Computed properties of SnGeC3 (R3m)

SnGeC3 was built from SnGeSi3 (R3m; itself made from Si by substitution) by replacing Si by C.

How was it computed?
VASP relaxed the cell in PBEsol, with PBE PAW potentials (C, Ge_d, Sn_d), a 520 eV cutoff, Gaussian smearing of 0.1 eV. A copy was also relaxed with the machine-learned potential PET-OMat-S.

Computing times, on virtual CPUs of a shared server
Method | k-points | One run
PBEsol (VASP) | 11×11×11 | 2.9 min on 4 CPUs
PET-OMat-S | n/a | under 1 s on 1 CPU
One run is the wall time to compute the 10-atom cell from scratch, at fixed geometry with those k-points, plus any analysis of its bands, orbitals and charges, which differs between methods.

A machine-learned potential finds that this structure, once disturbed, distorts and gains at least 173 meV per atom. The density of states is a broadened average over interpolated bands, and can be 20% or more from the value at the Fermi level itself. The formation energy's elemental references include diamond-cubic C.

Where are the atoms?
{"space_group": "R3m (No. 160, hexagonal axes)", "abc_angstrom": [3.262, 3.262, 40.576], "angles": [90, 90, 120], "sites": [["C", "3a", 0, 0, 0.0461], ["C", "3a", 0, 0, 0.7003], ["C", "3a", 0, 0, 0.4437], ["C", "3a", 0, 0, 0.8537], ["C", "3a", 0, 0, 0.8906], ["C", "3a", 0, 0, 0.6632], ["Ge", "3a", 0, 0, 0.0942], ["Ge", "3a", 0, 0, 0.3132], ["Sn", "3a", 0, 0, 0.4971], ["Sn", "3a", 0, 0, 0.248]]}

What is known of its stability?
At 0 K, PET-OMat-S finds it unstable against strain. In PBEsol it is unstable against its elements.

What does the calculation predict?
Property | PBEsol | PET-OMat-S
Formation energy (eV/atom) | 0.991 | 0.973
Volume per atom (Å³) | 12.46 | 12.77
Density of states at E_F (states/eV per atom) | 0.14 | n/a

It has no band gap in PBEsol.